Relaxed structures from a DFT study of Ag on Ge's site in GeTe (R3m)

They can include metastable forms and reference structures, such as a clean host or a free molecule. Learned potentials proposed many of the starting structures, and made any amorphous part.

A periodic cell (25 Ge and 25 Te atoms), relaxed in r2SCAN+rVV10:
50
Lattice="0 0 -10.8076 10.4285 6.0209 -3.6025 0 -12.0418 -3.6025" pbc="T T T"
Ge 8.326 -4.826 -14.464
Ge 10.41 -1.214 -14.459
Te 0.018 -9.621 -12.951
Te 2.104 -6.011 -12.954
Te 6.278 -6.007 -12.954
Te 4.189 -2.398 -12.956
Te 8.36 -2.397 -12.952
Te 6.278 1.217 -12.952
Te 8.364 4.828 -12.95
Ge 4.152 -7.241 -10.862
Ge 8.321 -7.234 -10.858
Ge 2.069 -3.626 -10.859
Ge 6.24 -3.622 -10.86
Ge 10.408 -3.621 -10.856
Ge 4.153 -0.014 -10.858
Ge 8.323 -0.009 -10.857
Ge 6.239 3.6 -10.859
Ge 10.41 3.603 -10.86
Te 4.192 -4.808 -9.352
Te 4.19 2.42 -9.351
Te 2.105 -8.42 -9.349
Te 6.275 -8.418 -9.349
Te 0.019 -4.805 -9.35
Te 8.361 -4.806 -9.348
Te 2.104 -1.195 -9.348
Te 6.277 -1.192 -9.346
Te 8.364 2.421 -9.347
Ge 2.069 -6.032 -7.258
Ge 6.241 -6.034 -7.257
Ge 4.154 -2.423 -7.259
Ge 8.324 -2.425 -7.257
Ge 2.066 1.194 -7.258
Ge 6.238 1.192 -7.258
Ge 10.411 1.198 -7.257
Te 8.364 0.011 -5.751
Te 2.104 -10.826 -5.745
Te 0.02 -7.211 -5.747
Te 4.191 -7.214 -5.749
Te 2.104 -3.6 -5.749
Te 6.278 -3.603 -5.745
Te 0.02 0.011 -5.748
Te 4.191 0.01 -5.749
Ge 2.063 -8.442 -3.658
Ge 4.151 -4.832 -3.659
Ge 2.063 -1.213 -3.654
Ge 6.235 -1.214 -3.656
Ge 4.15 2.393 -3.654
Ge 8.325 2.398 -3.657
Ge 10.408 6.009 -3.65
Te 0.015 -2.393 -2.143

A periodic cell (1 Ag, 24 Ge and 25 Te atoms, charge -1), relaxed in r2SCAN+rVV10:
50
Lattice="0 0 -10.8076 10.4285 6.0209 -3.6025 0 -12.0418 -3.6025" pbc="T T T"
Ge 8.31 -4.859 -14.514
Ge 10.402 -1.225 -14.51
Ag 0.021 -12.021 -14.391
Te 2.121 -5.996 -12.955
Te 6.271 -6.011 -12.961
Te 4.184 -2.395 -12.967
Te 8.362 -2.42 -12.986
Te 8.322 4.798 -12.953
Te 0.037 -9.55 -12.923
Te 6.253 1.196 -12.948
Ge 4.169 -7.262 -10.87
Ge 6.271 -3.635 -10.853
Ge 10.407 -3.631 -10.888
Ge 8.345 -0.009 -10.878
Ge 6.262 3.611 -10.888
Ge 10.379 3.604 -10.908
Ge 2.087 -3.603 -10.827
Ge 4.17 -0.046 -10.829
Te 2.107 -8.424 -9.357
Te 8.362 2.41 -9.357
Te 0.027 -4.793 -9.337
Te 4.207 -4.821 -9.343
Te 8.382 -4.811 -9.347
Te 2.181 -1.221 -9.326
Te 6.302 -1.192 -9.349
Te 4.181 2.408 -9.344
Ge 2.059 -6.026 -7.271
Ge 4.14 -2.424 -7.309
Ge 2.073 1.192 -7.274
Ge 6.228 1.216 -7.266
Ge 10.416 1.226 -7.251
Ge 8.339 4.816 -7.285
Ge 6.214 -6.068 -7.207
Ge 8.354 -2.418 -7.219
Te 0.024 -7.229 -5.758
Te 2.09 -3.599 -5.78
Te 0.011 0.004 -5.771
Te 4.195 0.007 -5.754
Te 4.167 -7.236 -5.74
Te 6.294 -3.608 -5.734
Te 8.362 0.027 -5.741
Te 6.293 3.63 -5.739
Ge 4.163 -4.821 -3.676
Ge 2.06 -1.213 -3.684
Ge 6.238 -1.232 -3.671
Ge 4.122 2.374 -3.669
Ge 2.047 -8.416 -3.62
Ge 8.286 2.389 -3.608
Te 0.027 -2.38 -2.149
Te 2.046 1.178 -2.135

A periodic cell (1 Ag, 24 Ge and 25 Te atoms, charge -3), relaxed in r2SCAN+rVV10:
50
Lattice="0 0 -10.8076 10.4285 6.0209 -3.6025 0 -12.0418 -3.6025" pbc="T T T"
Ge 8.37 -4.814 -14.589
Ge 10.394 -1.284 -14.54
Te 4.173 -2.404 -12.961
Te 8.348 -2.407 -12.952
Te 8.344 4.814 -12.987
Te 2.119 -5.986 -12.935
Te 6.288 -6.012 -12.918
Te 6.204 1.205 -12.864
Te 0.038 -9.577 -12.839
Ge 4.159 -7.275 -10.908
Ge 10.391 -3.664 -10.885
Ge 4.225 -0.023 -10.93
Ge 8.309 -0.001 -10.89
Ge 6.279 3.617 -10.908
Ge 6.286 -3.706 -10.84
Ge 2.05 -3.574 -10.814
Te 4.183 2.408 -9.378
Te 2.086 -8.43 -9.315
Te 0.019 -4.784 -9.322
Te 4.193 -4.836 -9.331
Te 6.299 -1.194 -9.326
Te 8.367 2.426 -9.312
Te 8.352 -4.843 -9.247
Te 2.155 -1.206 -9.226
Ge 0.033 -2.393 -7.393
Ge 2.051 -6.06 -7.26
Ge 6.255 -6.062 -7.3
Ge 4.087 -2.404 -7.338
Ge 2.058 1.181 -7.268
Ge 6.224 1.204 -7.311
Ge 8.281 4.769 -7.288
Ge 8.357 -2.474 -7.21
Ge 10.371 1.28 -7.248
Te 4.152 -7.27 -5.667
Te 0.003 -7.233 -5.747
Te 2.088 -3.613 -5.738
Te 6.295 -3.618 -5.716
Te 0.009 0.001 -5.72
Te 4.173 -0.005 -5.712
Te 8.341 0.026 -5.728
Te 6.249 3.6 -5.66
Te 10.407 3.633 -5.638
Ge 2.1 -8.384 -3.713
Ge 4.162 -4.854 -3.686
Ge 2.03 -1.217 -3.687
Ge 6.216 -1.212 -3.669
Ge 4.052 2.331 -3.659
Ge 8.318 2.413 -3.707
Te 1.968 1.134 -2.025
Ag 0.055 0.021 -0.061

A periodic cell (1 Ag, 49 Ge and 50 Te atoms, charge -1), relaxed in r2SCAN+rVV10:
100
Lattice="10.4285 -6.0209 -7.205 0 12.0418 -7.205 10.4285 6.0209 7.205" pbc="T T T"
Ag 10.421 6.025 -14.304
Ge 10.423 3.58 -10.857
Ge 8.33 7.13 -10.854
Ge 12.518 7.128 -10.858
Te 10.416 -1.159 -9.353
Te 8.33 2.472 -9.373
Te 12.504 2.474 -9.375
Te 6.241 6.06 -9.353
Te 10.419 6.067 -9.366
Te 14.597 6.059 -9.355
Te 4.155 9.688 -9.354
Te 8.33 9.663 -9.374
Te 12.502 9.663 -9.378
Te 16.681 9.686 -9.356
Ge 8.355 -2.436 -7.193
Ge 12.492 -2.439 -7.196
Ge 10.422 1.151 -7.233
Ge 8.339 4.76 -7.24
Ge 12.509 4.762 -7.239
Ge 2.102 8.404 -7.186
Ge 6.266 8.369 -7.224
Ge 10.423 8.38 -7.217
Ge 14.582 8.375 -7.225
Ge 18.749 8.406 -7.185
Ge 4.173 11.955 -7.189
Ge 8.351 11.976 -7.238
Ge 12.5 11.978 -7.236
Ge 16.674 11.954 -7.19
Te 8.327 0.07 -5.757
Te 12.509 0.063 -5.757
Te 6.244 3.661 -5.758
Te 10.419 3.668 -5.76
Te 14.593 3.663 -5.756
Te 4.171 7.267 -5.756
Te 16.668 7.268 -5.759
Te 10.42 -3.493 -5.724
Te 8.336 7.265 -5.746
Te 12.5 7.268 -5.747
Te 2.136 10.854 -5.721
Te 6.268 10.876 -5.742
Te 10.42 10.873 -5.746
Te 14.572 10.878 -5.741
Te 18.704 10.859 -5.72
Ge 10.42 -1.271 -3.657
Ge 4.151 9.598 -3.671
Ge 16.695 9.598 -3.668
Ge 6.254 -1.269 -3.622
Ge 14.592 -1.273 -3.621
Ge 4.152 2.338 -3.621
Ge 16.698 2.335 -3.617
Ge 8.333 2.356 -3.6
Ge 12.518 2.355 -3.602
Ge 2.071 5.969 -3.613
Ge 6.246 5.98 -3.593
Ge 10.427 5.974 -3.602
Ge 14.602 5.981 -3.593
Ge 18.775 5.971 -3.615
Ge 8.338 9.585 -3.593
Ge 12.514 9.589 -3.593
Ge 6.255 13.194 -3.618
Ge 10.422 13.229 -3.604
Ge 14.591 13.192 -3.618
Te 10.419 15.714 -2.154
Te 2.042 1.225 -2.137
Te 18.799 1.222 -2.13
Te 6.244 1.256 -2.137
Te 10.42 1.276 -2.136
Te 14.594 1.253 -2.136
Te 4.155 4.863 -2.143
Te 8.331 4.871 -2.136
Te 12.509 4.869 -2.138
Te 16.684 4.865 -2.146
Te 6.248 8.475 -2.126
Te 10.421 8.478 -2.123
Te 14.59 8.474 -2.121
Te 8.33 12.102 -2.134
Te 12.507 12.104 -2.136
Ge 6.24 3.549 -0.02
Ge 10.423 3.536 -0.029
Ge 14.608 3.549 -0.02
Ge 4.178 7.185 -0.03
Ge 8.332 7.176 -0.017
Ge 12.511 7.174 -0.015
Ge 16.669 7.186 -0.031
Ge 6.255 10.761 -0.025
Ge 10.424 10.789 -0.009
Ge 14.592 10.762 -0.023
Te 8.323 2.452 1.445
Te 12.512 2.451 1.447
Te 4.157 2.464 1.464
Te 16.679 2.458 1.466
Te 6.242 6.077 1.46
Te 10.416 6.069 1.451
Te 14.592 6.078 1.46
Te 8.339 9.685 1.466
Te 12.496 9.684 1.469
Te 10.419 13.306 1.466
Ge 8.351 4.764 3.569
Ge 12.496 4.766 3.568
Ge 10.424 8.339 3.567

A periodic cell (50 Ge and 50 Te atoms), relaxed in r2SCAN+rVV10:
100
Lattice="10.4285 -6.0209 -7.205 0 12.0418 -7.205 10.4285 6.0209 7.205" pbc="T T T"
Ge 10.431 3.556 -10.85
Ge 8.344 7.168 -10.842
Ge 12.517 7.169 -10.842
Te 10.425 -1.147 -9.365
Te 8.341 2.467 -9.371
Te 12.51 2.467 -9.371
Te 6.254 6.078 -9.367
Te 10.426 6.078 -9.371
Te 14.599 6.078 -9.368
Te 4.166 9.69 -9.368
Te 8.34 9.688 -9.369
Te 12.512 9.688 -9.368
Te 16.686 9.691 -9.368
Ge 10.429 1.145 -7.242
Ge 8.346 4.761 -7.242
Ge 12.516 4.761 -7.242
Ge 6.26 8.374 -7.236
Ge 10.432 8.372 -7.239
Ge 14.601 8.374 -7.236
Ge 4.175 11.984 -7.239
Ge 8.345 11.986 -7.239
Ge 12.517 11.985 -7.239
Ge 16.689 11.985 -7.238
Te 10.425 -3.56 -5.766
Te 8.339 0.055 -5.765
Te 12.51 0.055 -5.766
Te 6.257 3.668 -5.765
Te 10.427 3.668 -5.769
Te 14.595 3.669 -5.766
Te 4.169 7.282 -5.765
Te 8.34 7.283 -5.765
Te 12.512 7.282 -5.764
Te 16.683 7.283 -5.765
Te 2.082 10.895 -5.766
Te 6.254 10.896 -5.763
Te 10.425 10.896 -5.764
Te 14.599 10.895 -5.762
Te 18.77 10.896 -5.766
Ge 6.257 -1.263 -3.635
Ge 10.431 -1.267 -3.637
Ge 14.604 -1.262 -3.636
Ge 4.17 2.352 -3.633
Ge 8.344 2.352 -3.635
Ge 12.52 2.352 -3.635
Ge 16.689 2.354 -3.633
Ge 2.087 5.964 -3.636
Ge 6.258 5.963 -3.636
Ge 10.431 5.965 -3.638
Ge 14.605 5.963 -3.636
Ge 18.775 5.965 -3.636
Ge 4.174 9.577 -3.638
Ge 8.342 9.576 -3.634
Ge 12.518 9.577 -3.636
Ge 16.688 9.578 -3.637
Ge 6.26 13.191 -3.638
Ge 10.43 13.188 -3.639
Ge 14.602 13.189 -3.638
Te 2.082 1.261 -2.16
Te 6.254 1.26 -2.164
Te 10.427 1.259 -2.164
Te 14.599 1.261 -2.161
Te 18.769 1.263 -2.161
Te 4.168 4.874 -2.16
Te 8.341 4.874 -2.164
Te 12.512 4.874 -2.163
Te 16.685 4.875 -2.16
Te 6.253 8.485 -2.161
Te 10.426 8.484 -2.164
Te 14.599 8.485 -2.163
Te 8.339 12.099 -2.162
Te 12.511 12.098 -2.164
Te 10.427 15.71 -2.165
Ge 2.088 3.554 -0.034
Ge 6.258 3.556 -0.034
Ge 10.431 3.556 -0.04
Ge 14.605 3.557 -0.034
Ge 18.772 3.554 -0.032
Ge 4.173 7.167 -0.035
Ge 8.344 7.169 -0.033
Ge 12.518 7.17 -0.033
Ge 16.689 7.168 -0.036
Ge 6.258 10.78 -0.031
Ge 10.432 10.777 -0.034
Ge 14.604 10.78 -0.033
Ge 8.345 14.396 -0.032
Ge 12.518 14.394 -0.033
Ge 10.43 18.007 -0.037
Te 4.169 2.464 1.44
Te 8.341 2.467 1.438
Te 12.512 2.467 1.438
Te 16.682 2.464 1.442
Te 6.254 6.077 1.441
Te 10.426 6.079 1.438
Te 14.6 6.079 1.441
Te 8.341 9.69 1.44
Te 12.512 9.689 1.441
Te 10.427 13.302 1.439
Ge 8.347 4.762 3.567
Ge 12.514 4.762 3.566
Ge 10.432 8.372 3.57

A periodic cell (1 Ag, 49 Ge and 50 Te atoms, charge -1), relaxed in r2SCAN+rVV10:
100
Lattice="10.4285 -6.0209 -7.205 0 12.0418 -7.205 10.4285 6.0209 7.205" pbc="T T T"
Ag 10.421 5.991 -14.356
Ge 10.421 3.618 -10.844
Ge 8.348 7.213 -10.848
Ge 12.495 7.212 -10.843
Te 10.421 -1.221 -9.363
Te 8.338 2.413 -9.37
Te 12.506 2.413 -9.369
Te 6.256 6.016 -9.372
Te 10.421 6.017 -9.371
Te 14.587 6.018 -9.371
Te 4.163 9.632 -9.359
Te 8.341 9.626 -9.369
Te 12.506 9.626 -9.367
Te 16.681 9.633 -9.36
Ge 8.365 -2.395 -7.186
Ge 12.482 -2.392 -7.185
Ge 10.422 1.203 -7.228
Ge 8.332 4.815 -7.221
Ge 12.51 4.815 -7.217
Ge 2.108 8.449 -7.182
Ge 6.251 8.421 -7.217
Ge 10.42 8.428 -7.223
Ge 14.588 8.425 -7.217
Ge 18.737 8.448 -7.183
Ge 4.165 12.009 -7.184
Ge 16.675 12.012 -7.183
Te 8.33 0.014 -5.751
Te 12.516 0.015 -5.753
Te 6.251 3.615 -5.75
Te 10.421 3.606 -5.76
Te 8.335 7.22 -5.751
Te 12.508 7.221 -5.756
Te 6.268 10.827 -5.758
Te 10.42 10.833 -5.753
Te 14.575 10.828 -5.754
Te 10.426 -3.563 -5.726
Te 14.593 3.613 -5.746
Te 4.176 7.207 -5.746
Te 16.664 7.211 -5.746
Te 2.13 10.81 -5.724
Te 18.71 10.81 -5.724
Ge 10.424 -1.247 -3.672
Ge 4.146 9.644 -3.666
Ge 16.695 9.642 -3.664
Ge 6.249 -1.212 -3.61
Ge 14.593 -1.207 -3.611
Ge 4.133 2.392 -3.607
Ge 8.334 2.412 -3.592
Ge 12.505 2.41 -3.593
Ge 16.707 2.392 -3.606
Ge 2.072 6.017 -3.606
Ge 6.241 6.025 -3.594
Ge 10.424 6.026 -3.602
Ge 14.595 6.029 -3.595
Ge 18.769 6.018 -3.61
Ge 8.329 9.642 -3.594
Ge 12.511 9.639 -3.594
Ge 6.247 13.246 -3.612
Ge 14.595 13.25 -3.611
Ge 10.421 13.283 -3.604
Te 2.042 1.175 -2.138
Te 6.242 1.2 -2.15
Te 10.421 1.204 -2.135
Te 14.598 1.203 -2.148
Te 18.799 1.174 -2.142
Te 4.157 4.808 -2.145
Te 8.332 4.823 -2.138
Te 12.511 4.817 -2.139
Te 16.681 4.809 -2.148
Te 6.257 8.42 -2.139
Te 10.42 8.432 -2.14
Te 14.587 8.423 -2.138
Te 8.339 12.046 -2.15
Te 12.505 12.047 -2.15
Te 10.422 15.696 -2.134
Ge 8.347 0.001 -0.027
Ge 12.492 -0.002 -0.025
Ge 6.244 3.605 -0.007
Ge 10.422 3.587 -0.039
Ge 14.597 3.603 -0.005
Ge 4.181 7.232 -0.019
Ge 8.327 7.233 -0.022
Ge 12.516 7.232 -0.024
Ge 16.662 7.232 -0.019
Ge 6.249 10.821 -0.021
Ge 14.592 10.821 -0.021
Ge 10.419 10.851 -0.004
Te 8.34 2.4 1.446
Te 12.503 2.398 1.447
Te 10.422 6.012 1.437
Te 4.159 2.403 1.463
Te 16.684 2.404 1.458
Te 6.254 6.018 1.451
Te 14.592 6.016 1.452
Te 8.334 9.635 1.454
Te 12.508 9.636 1.452
Te 10.424 13.253 1.459
Ge 8.346 4.822 3.575
Ge 12.497 4.82 3.577
Ge 10.42 8.402 3.571

A periodic cell (50 Ge and 50 Te atoms), relaxed in r2SCAN+rVV10:
100
Lattice="10.4285 -6.0209 -7.205 0 12.0418 -7.205 10.4285 6.0209 7.205" pbc="T T T"
Ge 10.429 3.612 -10.84
Ge 8.343 7.225 -10.838
Ge 12.512 7.224 -10.836
Te 10.43 -1.207 -9.376
Te 8.342 2.413 -9.374
Te 12.515 2.411 -9.373
Te 6.26 6.019 -9.375
Te 10.427 6.019 -9.378
Te 14.599 6.02 -9.374
Te 4.174 9.633 -9.378
Te 8.345 9.632 -9.374
Te 12.514 9.632 -9.375
Te 16.685 9.633 -9.378
Ge 10.429 1.204 -7.235
Ge 8.343 4.82 -7.23
Ge 12.51 4.82 -7.23
Ge 6.258 8.427 -7.233
Ge 10.428 8.429 -7.234
Ge 14.6 8.43 -7.232
Te 10.429 -3.606 -5.767
Te 8.346 0.002 -5.773
Te 12.514 -0.001 -5.773
Te 6.258 3.612 -5.775
Te 10.426 3.611 -5.77
Te 14.601 3.614 -5.774
Te 4.172 7.225 -5.772
Te 8.343 7.223 -5.769
Te 12.515 7.225 -5.77
Te 16.686 7.225 -5.772
Te 2.089 10.834 -5.77
Te 6.255 10.836 -5.773
Te 10.431 10.835 -5.773
Te 14.599 10.837 -5.773
Te 18.769 10.833 -5.771
Ge 6.258 -1.204 -3.631
Ge 10.428 -1.204 -3.628
Ge 14.6 -1.203 -3.63
Ge 4.171 2.408 -3.632
Ge 8.345 2.408 -3.629
Ge 12.511 2.408 -3.631
Ge 16.686 2.407 -3.632
Ge 2.086 6.023 -3.629
Ge 6.254 6.022 -3.63
Ge 10.429 6.02 -3.623
Ge 14.601 6.024 -3.63
Ge 18.771 6.022 -3.629
Ge 4.172 9.636 -3.629
Ge 8.342 9.636 -3.629
Ge 12.517 9.636 -3.629
Ge 16.683 9.636 -3.631
Ge 6.257 13.245 -3.63
Ge 10.428 13.246 -3.633
Ge 14.601 13.245 -3.631
Te 2.086 1.205 -2.168
Te 6.257 1.204 -2.168
Te 10.429 1.201 -2.167
Te 14.599 1.205 -2.169
Te 18.77 1.203 -2.17
Te 4.171 4.815 -2.169
Te 8.339 4.813 -2.167
Te 12.518 4.815 -2.167
Te 16.684 4.815 -2.17
Te 6.256 8.429 -2.167
Te 10.431 8.435 -2.164
Te 14.602 8.428 -2.169
Te 8.345 12.042 -2.169
Te 12.513 12.042 -2.17
Te 10.427 15.654 -2.167
Ge 4.173 0.002 -0.028
Ge 8.343 0.001 -0.025
Ge 12.514 0.002 -0.027
Ge 16.683 0 -0.029
Ge 2.087 3.614 -0.025
Ge 6.255 3.615 -0.028
Ge 10.429 3.612 -0.033
Ge 14.601 3.614 -0.027
Ge 18.769 3.614 -0.027
Ge 4.171 7.224 -0.029
Ge 8.343 7.226 -0.029
Ge 12.515 7.225 -0.029
Ge 16.684 7.224 -0.028
Ge 6.258 10.838 -0.027
Ge 10.428 10.837 -0.026
Ge 14.599 10.838 -0.027
Ge 8.344 14.449 -0.028
Ge 12.512 14.45 -0.028
Te 4.174 2.407 1.434
Te 8.342 2.413 1.432
Te 12.515 2.411 1.434
Te 16.684 2.405 1.433
Te 6.258 6.019 1.432
Te 10.43 6.018 1.429
Te 14.599 6.019 1.432
Te 8.344 9.632 1.432
Te 12.513 9.632 1.432
Te 10.428 13.243 1.433
Ge 8.343 4.819 3.576
Ge 12.512 4.819 3.578
Ge 10.428 8.428 3.571
Ge 10.429 6.022 7.185

A periodic cell (25 Ge and 25 Te atoms), relaxed in HSE06:
50
Lattice="0 0 -10.8076 10.4285 6.0209 -3.6025 0 -12.0418 -3.6025" pbc="T T T"
Ge 8.323 -4.826 -14.457
Ge 10.41 -1.214 -14.458
Te 0.019 -9.624 -12.957
Te 2.104 -6.009 -12.958
Te 6.275 -6.01 -12.957
Te 4.189 -2.397 -12.958
Te 8.362 -2.396 -12.957
Te 6.275 1.215 -12.957
Te 8.361 4.828 -12.956
Ge 4.153 -7.237 -10.856
Ge 2.068 -3.624 -10.855
Ge 6.239 -3.624 -10.856
Ge 10.41 -3.621 -10.855
Ge 4.153 -0.012 -10.856
Ge 8.325 -0.009 -10.854
Ge 6.238 3.601 -10.855
Ge 10.411 3.603 -10.854
Te 0.019 -12.03 -9.355
Te 2.104 -8.418 -9.356
Te 0.019 -4.806 -9.354
Te 4.189 -4.805 -9.355
Te 8.361 -4.803 -9.353
Te 2.106 -1.194 -9.354
Te 6.276 -1.193 -9.355
Te 4.19 2.418 -9.354
Te 8.36 2.42 -9.355
Ge 2.068 -6.032 -7.253
Ge 6.238 -6.033 -7.253
Ge 4.154 -2.419 -7.254
Ge 8.324 -2.419 -7.251
Ge 2.068 1.192 -7.252
Ge 6.239 1.191 -7.253
Ge 10.408 1.194 -7.253
Ge 8.323 4.806 -7.251
Te 2.104 -10.826 -5.752
Te 0.019 -7.214 -5.751
Te 4.19 -7.214 -5.752
Te 2.106 -3.603 -5.752
Te 6.276 -3.602 -5.752
Te 4.191 0.01 -5.752
Te 8.36 0.012 -5.751
Te 6.276 3.623 -5.752
Ge 2.067 -8.44 -3.65
Ge 4.153 -4.829 -3.651
Ge 2.067 -1.214 -3.65
Ge 4.152 2.397 -3.65
Ge 6.238 -1.216 -3.65
Ge 8.325 2.397 -3.65
Ge 10.41 6.008 -3.648
Te 0.019 -2.397 -2.15

A periodic cell (1 Ag, 24 Ge and 25 Te atoms, charge -1), relaxed in HSE06:
50
Lattice="0 0 -10.8076 10.4285 6.0209 -3.6025 0 -12.0418 -3.6025" pbc="T T T"
Ge 8.307 -4.859 -14.499
Ge 10.404 -1.225 -14.502
Ag 0.022 -12.022 -14.38
Te 2.123 -5.999 -12.959
Te 6.264 -6.014 -12.964
Te 4.181 -2.398 -12.971
Te 8.359 -2.419 -12.993
Te 6.257 1.198 -12.956
Te 0.034 -9.542 -12.914
Te 8.316 4.796 -12.943
Ge 4.166 -7.266 -10.861
Ge 10.411 -3.629 -10.885
Ge 8.344 -0.01 -10.873
Ge 6.263 3.611 -10.886
Ge 10.374 3.597 -10.897
Ge 2.09 -3.602 -10.816
Ge 6.268 -3.632 -10.846
Ge 4.171 -0.046 -10.82
Te 2.106 -8.419 -9.358
Te 4.204 -4.827 -9.353
Te 8.38 -4.808 -9.38
Te 6.302 -1.19 -9.357
Te 8.358 2.405 -9.36
Te 0.025 -4.791 -9.339
Te 2.18 -1.224 -9.315
Te 4.181 2.411 -9.348
Ge 2.055 -6.023 -7.263
Ge 4.145 -2.426 -7.303
Ge 2.081 1.202 -7.265
Ge 6.223 1.216 -7.258
Ge 8.344 4.815 -7.279
Ge 6.227 -6.066 -7.206
Ge 8.358 -2.418 -7.216
Ge 10.422 1.221 -7.245
Te 0.018 -7.227 -5.768
Te 4.169 -7.229 -5.751
Te 2.088 -3.596 -5.792
Te 0.016 0.002 -5.777
Te 4.192 0.005 -5.76
Te 6.297 -3.61 -5.735
Te 8.359 0.024 -5.75
Te 6.288 3.628 -5.749
Ge 4.162 -4.816 -3.669
Ge 2.065 -1.216 -3.682
Ge 6.24 -1.234 -3.663
Ge 4.123 2.375 -3.661
Ge 2.048 -8.414 -3.615
Ge 8.29 2.398 -3.604
Te 0.03 -2.387 -2.173
Te 2.045 1.173 -2.157

A periodic cell (1 Ag, 24 Ge and 25 Te atoms, net moment 1 μB), relaxed in HSE06:
50
Lattice="0 0 -10.8076 10.4285 6.0209 -3.6025 0 -12.0418 -3.6025" pbc="T T T"
Ge 8.322 -4.851 -14.505
Ge 10.393 -1.224 -14.491
Ag 0.028 -12.023 -14.39
Te 2.118 -5.995 -12.961
Te 6.273 -6.006 -12.962
Te 4.179 -2.391 -12.97
Te 8.354 -2.415 -12.988
Te 6.261 1.206 -12.957
Te 0.02 -9.52 -12.911
Te 8.302 4.788 -12.931
Ge 4.168 -7.271 -10.87
Ge 6.265 -3.631 -10.859
Ge 10.403 -3.636 -10.886
Ge 8.345 -0.013 -10.873
Ge 6.269 3.615 -10.858
Ge 10.39 3.607 -10.903
Ge 2.092 -3.618 -10.811
Ge 4.171 -0.056 -10.818
Te 2.116 -8.432 -9.371
Te 4.222 -4.824 -9.36
Te 8.368 -4.802 -9.379
Te 6.301 -1.197 -9.358
Te 8.367 2.41 -9.359
Te 0.027 -4.79 -9.335
Te 2.195 -1.25 -9.31
Te 4.184 2.412 -9.343
Ge 2.056 -6.037 -7.257
Ge 4.138 -2.435 -7.289
Ge 2.064 1.189 -7.273
Ge 6.219 1.22 -7.267
Ge 10.42 1.216 -7.256
Ge 8.344 4.815 -7.282
Ge 6.225 -6.052 -7.21
Ge 8.345 -2.407 -7.208
Te 0.022 -7.233 -5.766
Te 4.178 -7.23 -5.753
Te 2.089 -3.604 -5.784
Te 0.016 0.005 -5.775
Te 4.188 0.021 -5.77
Te 8.366 0.04 -5.757
Te 6.291 3.629 -5.761
Te 6.298 -3.608 -5.732
Ge 4.163 -4.815 -3.669
Ge 2.055 -1.219 -3.682
Ge 6.229 -1.228 -3.654
Ge 4.119 2.373 -3.661
Ge 2.04 -8.408 -3.613
Ge 8.303 2.391 -3.609
Te 0.029 -2.399 -2.174
Te 2.042 1.174 -2.157

A periodic cell (1 Ag, 24 Ge and 25 Te atoms, charge -3), relaxed in HSE06:
50
Lattice="0 0 -10.8076 10.4285 6.0209 -3.6025 0 -12.0418 -3.6025" pbc="T T T"
Ge 8.302 -4.852 -14.525
Ge 10.403 -1.216 -14.513
Te 2.108 -5.977 -12.951
Te 4.146 -2.399 -12.962
Te 8.344 -2.427 -12.995
Te 8.347 4.775 -13
Te 0.032 -9.54 -12.898
Te 6.269 -6.021 -12.946
Te 10.407 1.216 -12.905
Te 6.185 1.15 -12.838
Ge 4.246 -0.022 -10.971
Ge 4.161 -7.275 -10.865
Ge 10.399 -3.638 -10.877
Ge 8.317 0.02 -10.875
Ge 6.282 3.58 -10.868
Ge 2.079 -3.565 -10.814
Ge 6.232 -3.617 -10.84
Ag 0.104 0.035 -10.806
Te 8.339 -4.811 -9.375
Te 4.168 2.389 -9.362
Te 2.094 -8.423 -9.344
Te 4.175 -4.831 -9.332
Te 6.22 -1.202 -9.29
Te 10.418 -1.205 -9.346
Te 8.316 2.365 -9.292
Te 2.136 -1.262 -9.199
Ge 0.097 -2.403 -7.39
Ge 4.135 -2.376 -7.379
Ge 6.248 1.188 -7.311
Ge 8.337 4.767 -7.251
Ge 6.247 -6.066 -7.212
Ge 2.046 -6.007 -7.237
Ge 8.366 -2.397 -7.203
Ge 2.086 1.164 -7.243
Te 0.005 -0.02 -5.753
Te 4.167 -7.246 -5.734
Te 2.057 -3.612 -5.699
Te 6.286 -3.613 -5.72
Te 4.117 -0.056 -5.677
Te 8.322 0.018 -5.71
Te 6.253 3.585 -5.71
Te 10.331 3.563 -5.623
Ge 2.044 -1.255 -3.752
Ge 8.355 2.389 -3.751
Ge 4.188 -4.793 -3.669
Ge 0.028 -4.701 -3.707
Ge 6.269 -1.175 -3.705
Ge 2.057 -8.386 -3.622
Ge 4.14 2.325 -3.619
Te 1.984 1.12 -2.11

A periodic cell (25 Ge and 25 Te atoms), relaxed in DD-RSH-CAM:
50
Lattice="0 0 -10.8076 10.4285 6.0209 -3.6025 0 -12.0418 -3.6025" pbc="T T T"
Ge 8.324 -4.826 -14.468
Ge 10.41 -1.214 -14.469
Te 0.018 -9.624 -12.946
Te 2.103 -6.009 -12.947
Te 6.274 -6.011 -12.946
Te 4.188 -2.398 -12.947
Te 8.361 -2.397 -12.946
Te 6.274 1.214 -12.946
Te 8.36 4.827 -12.945
Ge 4.154 -7.237 -10.867
Ge 2.069 -3.624 -10.866
Ge 6.239 -3.623 -10.867
Ge 10.411 -3.621 -10.866
Ge 4.154 -0.012 -10.867
Ge 8.325 -0.009 -10.865
Ge 6.238 3.601 -10.866
Ge 10.412 3.603 -10.865
Te 0.018 -12.03 -9.343
Te 2.103 -8.419 -9.345
Te 0.018 -4.807 -9.343
Te 4.189 -4.806 -9.344
Te 8.36 -4.803 -9.342
Te 2.105 -1.195 -9.343
Te 6.275 -1.193 -9.344
Te 4.189 2.417 -9.343
Te 8.36 2.42 -9.344
Ge 2.069 -6.032 -7.264
Ge 6.239 -6.032 -7.264
Ge 4.154 -2.419 -7.265
Ge 8.325 -2.418 -7.262
Ge 2.069 1.193 -7.263
Ge 6.24 1.192 -7.264
Ge 10.409 1.194 -7.264
Ge 8.324 4.807 -7.262
Te 2.103 -10.826 -5.741
Te 0.018 -7.214 -5.74
Te 4.189 -7.215 -5.74
Te 2.105 -3.603 -5.741
Te 6.275 -3.602 -5.741
Te 4.191 0.01 -5.741
Te 8.36 0.012 -5.74
Te 6.275 3.622 -5.741
Ge 2.068 -8.44 -3.661
Ge 4.154 -4.829 -3.662
Ge 2.067 -1.214 -3.661
Ge 6.238 -1.215 -3.661
Ge 4.153 2.397 -3.661
Ge 8.326 2.397 -3.661
Ge 10.411 6.008 -3.659
Te 0.018 -2.398 -2.139
